Relaxed structures: NiAl2O4

In NiAl2O4, one Al atom in 8 was replaced by In, Hg or Pb. All runs used one cell of 28 atoms, in which the atoms and the lattice relaxed.

In substituting for Al in NiAl2O4 (I41/amd), 1 in 8, spin-polarized, relaxed in PBEsol:
{"group": "P2/m", "cell": {"a": 5.873, "b": 5.702, "c": 8.146, "beta": 92.25}, "sites": [["Al", "1b", 0, 0.5, 0], ["Al", "1e", 0.5, 0.5, 0], ["Al", "1g", 0.5, 0, 0.5], ["Al", "4o", 0.2624, 0.2518, 0.2432], ["In", "1c", 0, 0, 0.5], ["Ni", "2m", 0.2522, 0, 0.8736], ["Ni", "2n", 0.2378, 0.5, 0.632], ["O", "2m", 0.0463, 0, 0.2378], ["O", "2m", 0.4776, 0, 0.2622], ["O", "2n", 0.0384, 0.5, 0.2319], ["O", "2n", 0.4806, 0.5, 0.2318], ["O", "4o", 0.2522, 0.2793, 0.0092], ["O", "4o", 0.2746, 0.2396, 0.4785]]}

In substituting for Al in NiAl2O4 (I41/amd), 1 in 8, spin-polarized, relaxed in r2SCAN:
{"group": "P2/m", "cell": {"a": 5.904, "b": 5.701, "c": 8.143, "beta": 92.39}, "sites": [["Al", "1b", 0, 0.5, 0], ["Al", "1e", 0.5, 0.5, 0], ["Al", "1g", 0.5, 0, 0.5], ["Al", "4o", 0.2617, 0.2514, 0.2431], ["In", "1c", 0, 0, 0.5], ["Ni", "2m", 0.2529, 0, 0.8721], ["Ni", "2n", 0.2404, 0.5, 0.6319], ["O", "2m", 0.0474, 0, 0.2386], ["O", "2m", 0.4743, 0, 0.2637], ["O", "2n", 0.0397, 0.5, 0.2323], ["O", "2n", 0.4787, 0.5, 0.232], ["O", "4o", 0.2518, 0.2797, 0.0102], ["O", "4o", 0.2744, 0.2381, 0.4792]]}

Hg substituting for Al in NiAl2O4 (I41/amd), 1 in 8, spin-polarized, relaxed in PBEsol:
{"group": "P2/m", "cell": {"a": 5.876, "b": 5.706, "c": 8.197, "beta": 92.81}, "sites": [["Al", "1b", 0, 0.5, 0], ["Al", "1e", 0.5, 0.5, 0], ["Al", "1g", 0.5, 0, 0.5], ["Al", "4o", 0.2641, 0.252, 0.2414], ["Hg", "1c", 0, 0, 0.5], ["Ni", "2m", 0.2465, 0, 0.8731], ["Ni", "2n", 0.24, 0.5, 0.6251], ["O", "2m", 0.0553, 0, 0.2202], ["O", "2m", 0.4844, 0, 0.2614], ["O", "2n", 0.0372, 0.5, 0.2306], ["O", "2n", 0.4846, 0.5, 0.2299], ["O", "4o", 0.2542, 0.2799, 0.0078], ["O", "4o", 0.2859, 0.2487, 0.4729]]}

Hg substituting for Al in NiAl2O4 (I41/amd), 1 in 8, spin-polarized, relaxed in r2SCAN:
{"group": "P2/m", "cell": {"a": 5.898, "b": 5.694, "c": 8.208, "beta": 93.11}, "sites": [["Al", "1b", 0, 0.5, 0], ["Al", "1e", 0.5, 0.5, 0], ["Al", "1g", 0.5, 0, 0.5], ["Al", "4o", 0.2661, 0.2512, 0.2399], ["Hg", "1c", 0, 0, 0.5], ["Ni", "2m", 0.244, 0, 0.8715], ["Ni", "2n", 0.2377, 0.5, 0.6266], ["O", "2m", 0.06, 0, 0.2196], ["O", "2m", 0.485, 0, 0.2616], ["O", "2n", 0.0406, 0.5, 0.2298], ["O", "2n", 0.4839, 0.5, 0.2302], ["O", "4o", 0.2549, 0.2801, 0.0078], ["O", "4o", 0.286, 0.2457, 0.4725]]}

Pb substituting for Al in NiAl2O4 (I41/amd), 1 in 8, spin-polarized, relaxed in PBEsol:
{"group": "P2/m", "cell": {"a": 5.938, "b": 5.721, "c": 8.157, "beta": 92.69}, "sites": [["Al", "1b", 0, 0.5, 0], ["Al", "1e", 0.5, 0.5, 0], ["Al", "1g", 0.5, 0, 0.5], ["Al", "4o", 0.2666, 0.2535, 0.2397], ["Ni", "2m", 0.2541, 0, 0.8726], ["Ni", "2n", 0.2321, 0.5, 0.6378], ["O", "2m", 0.0491, 0, 0.234], ["O", "2m", 0.4752, 0, 0.2638], ["O", "2n", 0.0437, 0.5, 0.2319], ["O", "2n", 0.4802, 0.5, 0.2314], ["O", "4o", 0.2524, 0.2807, 0.0081], ["O", "4o", 0.2783, 0.242, 0.4792], ["Pb", "1c", 0, 0, 0.5]]}

Pb substituting for Al in NiAl2O4 (I41/amd), 1 in 8, spin-polarized, relaxed in r2SCAN:
{"group": "P2/m", "cell": {"a": 5.983, "b": 5.721, "c": 8.192, "beta": 93.23}, "sites": [["Al", "1b", 0, 0.5, 0], ["Al", "1e", 0.5, 0.5, 0], ["Al", "1g", 0.5, 0, 0.5], ["Al", "4o", 0.2679, 0.2519, 0.2388], ["Ni", "2m", 0.2485, 0, 0.8727], ["Ni", "2n", 0.2418, 0.5, 0.6316], ["O", "2m", 0.0594, 0, 0.2241], ["O", "2m", 0.48, 0, 0.2631], ["O", "2n", 0.043, 0.5, 0.2312], ["O", "2n", 0.4818, 0.5, 0.2292], ["O", "4o", 0.2538, 0.2816, 0.008], ["O", "4o", 0.288, 0.2464, 0.4748], ["Pb", "1c", 0, 0, 0.5]]}
